Relaxed structures: Mg2Ge

Films of Mg2Ge with (111) faces were cut to different thicknesses. Each has the bulk's composition, and bare surfaces. The in-plane lattice was held at the bulk's, and all atoms relaxed.

The (111) surface of Mg2Ge (Fm-3m), 3.7 Å film, relaxed in PBE (GPAW):
3
Lattice="4.5405 0 0 -2.2702 3.9322 0 0 0 14.8517" pbc="T T F"
Mg 0 0 6.639
Ge 0 2.621 7.426
Mg 2.27 1.311 8.213

The (111) surface of Mg2Ge (Fm-3m), 7.4 Å film, relaxed in PBE (GPAW):
6
Lattice="4.5405 0 0 -2.2702 3.9322 0 0 0 18.5552" pbc="T T F"
Mg 0 0 6.696
Ge 0 2.621 7.334
Mg 2.27 1.311 8.402
Mg 0 2.621 10.153
Ge 2.27 1.311 11.221
Mg 0 0 11.859

The (111) surface of Mg2Ge (Fm-3m), 11.1 Å film, relaxed in PBE (GPAW):
9
Lattice="4.5405 0 0 -2.2702 3.9322 0 0 0 22.2586" pbc="T T F"
Mg 0 0 6.685
Ge 0 2.621 7.339
Mg 2.27 1.311 8.371
Mg 0 2.621 10.181
Ge 2.27 1.311 11.129
Mg 0 0 12.078
Mg 2.27 1.311 13.888
Ge 0 0 14.919
Mg 0 2.621 15.574

The (111) surface of Mg2Ge (Fm-3m), 14.8 Å film, relaxed in PBE (GPAW):
12
Lattice="4.5405 0 0 -2.2702 3.9322 0 0 0 25.9621" pbc="T T F"
Mg 0 0 6.68
Ge 0 2.621 7.337
Mg 2.27 1.311 8.369
Mg 0 2.621 10.176
Ge 2.27 1.311 11.131
Mg 0 0 12.05
Mg 2.27 1.311 13.912
Ge 0 0 14.831
Mg 0 2.621 15.786
Mg 0 0 17.593
Ge 0 2.621 18.625
Mg 2.27 1.311 19.282
